Relaxed structures: In3S4

In In3S4, one In atom in 12 (6-fold site) was replaced by Zn, Ga or Cd. All runs used one cell of 28 atoms, in which the atoms and the lattice relaxed.

In3S4 (I41/amd), relaxed in r2SCAN+D3(BJ)-ATM (doubtful: the k-mesh, or the interpolation on it, may be too coarse):
{"group": "I4_1/amd", "origin": 2, "cell": {"a": 7.798, "c": 10.952}, "sites": [["In", "4a", 0, 0.25, 0.875], ["In", "8d", 0, 0, 0.5], ["S", "16h", 0, 0.0171, 0.2572]]}

Zn substituting for In (6-fold site) in In3S4 (I41/amd), 1 in 12, relaxed in r2SCAN (doubtful: the k-mesh, or the interpolation on it, may be too coarse):
{"group": "P2/m", "cell": {"a": 7.731, "b": 7.767, "c": 10.963, "beta": 90.47}, "sites": [["In", "1b", 0, 0.5, 0], ["In", "1c", 0, 0, 0.5], ["In", "1e", 0.5, 0.5, 0], ["In", "2m", 0.2592, 0, 0.8725], ["In", "2n", 0.2467, 0.5, 0.6177], ["In", "4o", 0.253, 0.2491, 0.2546], ["S", "2m", 0.0158, 0, 0.2579], ["S", "2m", 0.4832, 0, 0.2695], ["S", "2n", 0.017, 0.5, 0.2446], ["S", "2n", 0.4875, 0.5, 0.2431], ["S", "4o", 0.2508, 0.2655, 0.0104], ["S", "4o", 0.2569, 0.2267, 0.4935], ["Zn", "1g", 0.5, 0, 0.5]]}

Zn substituting for In (6-fold site) in In3S4 (I41/amd), 1 in 12, relaxed in PBEsol (doubtful: the k-mesh, or the interpolation on it, may be too coarse):
{"group": "P2/m", "cell": {"a": 7.687, "b": 7.724, "c": 10.897, "beta": 90.43}, "sites": [["In", "1b", 0, 0.5, 0], ["In", "1c", 0, 0, 0.5], ["In", "1e", 0.5, 0.5, 0], ["In", "2m", 0.2588, 0, 0.8723], ["In", "2n", 0.2465, 0.5, 0.6169], ["In", "4o", 0.2535, 0.2493, 0.2544], ["S", "2m", 0.0165, 0, 0.2578], ["S", "2m", 0.4841, 0, 0.2704], ["S", "2n", 0.0178, 0.5, 0.2442], ["S", "2n", 0.4873, 0.5, 0.2429], ["S", "4o", 0.2509, 0.2655, 0.0103], ["S", "4o", 0.2586, 0.2245, 0.4934], ["Zn", "1g", 0.5, 0, 0.5]]}

Zn substituting for In (6-fold site) in In3S4 (I41/amd), 1 in 12, relaxed in r2SCAN+D3(BJ)-ATM (doubtful: the k-mesh, or the interpolation on it, may be too coarse):
{"group": "P2/m", "cell": {"a": 7.692, "b": 7.733, "c": 10.925, "beta": 90.53}, "sites": [["In", "1b", 0, 0.5, 0], ["In", "1c", 0, 0, 0.5], ["In", "1e", 0.5, 0.5, 0], ["In", "2m", 0.26, 0, 0.8726], ["In", "2n", 0.2467, 0.5, 0.6172], ["In", "4o", 0.2528, 0.2491, 0.2542], ["S", "2m", 0.0145, 0, 0.2574], ["S", "2m", 0.484, 0, 0.2693], ["S", "2n", 0.0165, 0.5, 0.2447], ["S", "2n", 0.4878, 0.5, 0.243], ["S", "4o", 0.2509, 0.2643, 0.0099], ["S", "4o", 0.2574, 0.2264, 0.4933], ["Zn", "1g", 0.5, 0, 0.5]]}

Ga substituting for In (6-fold site) in In3S4 (I41/amd), 1 in 12, relaxed in r2SCAN:
{"group": "P2/m", "cell": {"a": 7.678, "b": 7.871, "c": 10.944, "beta": 91.55}, "sites": [["Ga", "1g", 0.5, 0, 0.5], ["In", "1b", 0, 0.5, 0], ["In", "1c", 0, 0, 0.5], ["In", "1e", 0.5, 0.5, 0], ["In", "2m", 0.2509, 0, 0.8775], ["In", "2n", 0.2289, 0.5, 0.6124], ["In", "4o", 0.2621, 0.2502, 0.2546], ["S", "2m", 0.023, 0, 0.258], ["S", "2m", 0.4919, 0, 0.2625], ["S", "2n", 0.0259, 0.5, 0.2408], ["S", "2n", 0.4961, 0.5, 0.2457], ["S", "4o", 0.2507, 0.2667, 0.0106], ["S", "4o", 0.26, 0.2241, 0.4951]]}

Ga substituting for In (6-fold site) in In3S4 (I41/amd), 1 in 12, relaxed in r2SCAN+D3(BJ)-ATM:
{"group": "P2/m", "cell": {"a": 7.635, "b": 7.851, "c": 10.891, "beta": 91.72}, "sites": [["Ga", "1g", 0.5, 0, 0.5], ["In", "1b", 0, 0.5, 0], ["In", "1c", 0, 0, 0.5], ["In", "1e", 0.5, 0.5, 0], ["In", "2m", 0.251, 0, 0.8778], ["In", "2n", 0.2265, 0.5, 0.6106], ["In", "4o", 0.263, 0.2505, 0.2544], ["S", "2m", 0.023, 0, 0.2573], ["S", "2m", 0.493, 0, 0.2626], ["S", "2n", 0.0266, 0.5, 0.2407], ["S", "2n", 0.4976, 0.5, 0.2463], ["S", "4o", 0.2509, 0.2658, 0.01], ["S", "4o", 0.2613, 0.2228, 0.4951]]}

Cd substituting for In (6-fold site) in In3S4 (I41/amd), 1 in 12, relaxed in r2SCAN+D3(BJ)-ATM (doubtful: the k-mesh, or the interpolation on it, may be too coarse):
{"group": "P2/m", "cell": {"a": 7.813, "b": 7.744, "c": 10.938, "beta": 90.53}, "sites": [["Cd", "1c", 0, 0, 0.5], ["In", "1b", 0, 0.5, 0], ["In", "1e", 0.5, 0.5, 0], ["In", "1g", 0.5, 0, 0.5], ["In", "2m", 0.2521, 0, 0.8726], ["In", "2n", 0.2508, 0.5, 0.6245], ["In", "4o", 0.2475, 0.2497, 0.252], ["S", "2m", 0.0194, 0, 0.2538], ["S", "2m", 0.4813, 0, 0.258], ["S", "2n", 0.0146, 0.5, 0.2429], ["S", "2n", 0.4826, 0.5, 0.2409], ["S", "4o", 0.2513, 0.2683, 0.0082], ["S", "4o", 0.254, 0.2352, 0.4921]]}
